Relaxed structures: AlBP2

In AlBP2, every P atom was replaced by N, As or Sb. Each began in the structure of AlBP2, and the atoms and the lattice relaxed within its symmetry.

AlBP2 (R3m), relaxed in SCAN (VASP):
{"group": "R3m", "cell": {"a": 3.518, "c": 17.801}, "sites": [["Al", "3a", 0, 0, 0.4986], ["B", "3a", 0, 0, 0.9979], ["P", "3a", 0, 0, 0.3659], ["P", "3a", 0, 0, 0.8875]]}

AlBN2 (R3m), relaxed in SCAN (VASP):
{"group": "R3m", "cell": {"a": 2.849, "c": 13.951}, "sites": [["Al", "3a", 0, 0, 0.501], ["B", "3a", 0, 0, 0.9953], ["N", "3a", 0, 0, 0.367], ["N", "3a", 0, 0, 0.8866]]}

AlBAs2 (R3m), relaxed in SCAN (VASP):
{"group": "R3m", "cell": {"a": 3.685, "c": 18.547}, "sites": [["Al", "3a", 0, 0, 0.5009], ["As", "3a", 0, 0, 0.1137], ["As", "3a", 0, 0, 0.6334], ["B", "3a", 0, 0, 0.002]]}

AlBSb2 (R3m), relaxed in SCAN (VASP):
{"group": "R3m", "cell": {"a": 4.025, "c": 20.267}, "sites": [["Al", "3a", 0, 0, 0.4988], ["B", "3a", 0, 0, 0.9986], ["Sb", "3a", 0, 0, 0.3669], ["Sb", "3a", 0, 0, 0.8857]]}

AlBSb2 (R3m), relaxed in LDA (SIESTA):
{"group": "R3m", "cell": {"a": 3.992, "c": 20.16}, "sites": [["Al", "3a", 0, 0, 0.4984], ["B", "3a", 0, 0, 0.9989], ["Sb", "3a", 0, 0, 0.3668], ["Sb", "3a", 0, 0, 0.886]]}

AlBAs2 (R3m), held on the lattice of AlBP2, relaxed in r2SCAN (VASP):
{"group": "R3m", "cell": {"a": 3.526, "c": 17.829}, "sites": [["Al", "3a", 0, 0, 0.4975], ["As", "3a", 0, 0, 0.3663], ["As", "3a", 0, 0, 0.887], ["B", "3a", 0, 0, 0.9993]]}

AlBAs2 (R3m), held on the lattice of AlBP2, relaxed in PBEsol (VASP):
{"group": "R3m", "cell": {"a": 3.505, "c": 17.859}, "sites": [["Al", "3a", 0, 0, 0.5034], ["As", "3a", 0, 0, 0.1121], ["As", "3a", 0, 0, 0.6343], ["B", "3a", 0, 0, 0.0003]]}

AlBAs2 (R3m), held on the lattice of AlBP2, relaxed in SCAN (VASP):
{"group": "R3m", "cell": {"a": 3.518, "c": 17.8}, "sites": [["Al", "3a", 0, 0, 0.4974], ["As", "3a", 0, 0, 0.3661], ["As", "3a", 0, 0, 0.8871], ["B", "3a", 0, 0, 0.9994]]}
